Relaxed structures: K2TaBr6

In K2TaBr6, every K atom was replaced by Na, Rb or Cs. Each began in the structure of K2TaBr6, and the atoms and the lattice relaxed within its symmetry.

Na2TaBr6 (Fm-3m), unstable to distortion according to a learned potential, relaxed in PBEsol (Quantum ESPRESSO):
{"group": "Fm-3m", "cell": {"a": 10.176}, "sites": [["Br", "24e", 0, 0, 0.2491], ["Na", "8c", 0.25, 0.25, 0.25], ["Ta", "4a", 0, 0, 0]]}

Na2TaBr6 (Fm-3m), unstable to distortion according to a learned potential, relaxed in LDA (SIESTA):
{"group": "Fm-3m", "cell": {"a": 9.94}, "sites": [["Br", "24e", 0, 0, 0.2528], ["Na", "8c", 0.25, 0.25, 0.25], ["Ta", "4a", 0, 0, 0]]}

Rb2TaBr6 (Fm-3m), relaxed in LDA (SIESTA):
{"group": "Fm-3m", "cell": {"a": 10.118}, "sites": [["Br", "24e", 0, 0, 0.2496], ["Rb", "8c", 0.25, 0.25, 0.25], ["Ta", "4a", 0, 0, 0]]}

Cs2TaBr6 (Fm-3m), relaxed in LDA (SIESTA):
{"group": "Fm-3m", "cell": {"a": 10.291}, "sites": [["Br", "24e", 0, 0, 0.2462], ["Cs", "8c", 0.25, 0.25, 0.25], ["Ta", "4a", 0, 0, 0]]}

Rb2TaBr6 (Fm-3m), held on the lattice of K2TaBr6, relaxed in r2SCAN (VASP):
{"group": "Fm-3m", "cell": {"a": 10.475}, "sites": [["Br", "24e", 0, 0, 0.2444], ["Rb", "8c", 0.25, 0.25, 0.25], ["Ta", "4a", 0, 0, 0]]}

Rb2TaBr6 (Fm-3m), held on the lattice of K2TaBr6, relaxed in PBEsol (Quantum ESPRESSO):
{"group": "Fm-3m", "cell": {"a": 10.329}, "sites": [["Br", "24e", 0, 0, 0.2463], ["Rb", "8c", 0.25, 0.25, 0.25], ["Ta", "4a", 0, 0, 0]]}

Rb2TaBr6 (Fm-3m), held on the lattice of K2TaBr6, relaxed in LDA (SIESTA):
{"group": "Fm-3m", "cell": {"a": 10.023}, "sites": [["Br", "24e", 0, 0, 0.2514], ["Rb", "8c", 0.25, 0.25, 0.25], ["Ta", "4a", 0, 0, 0]]}
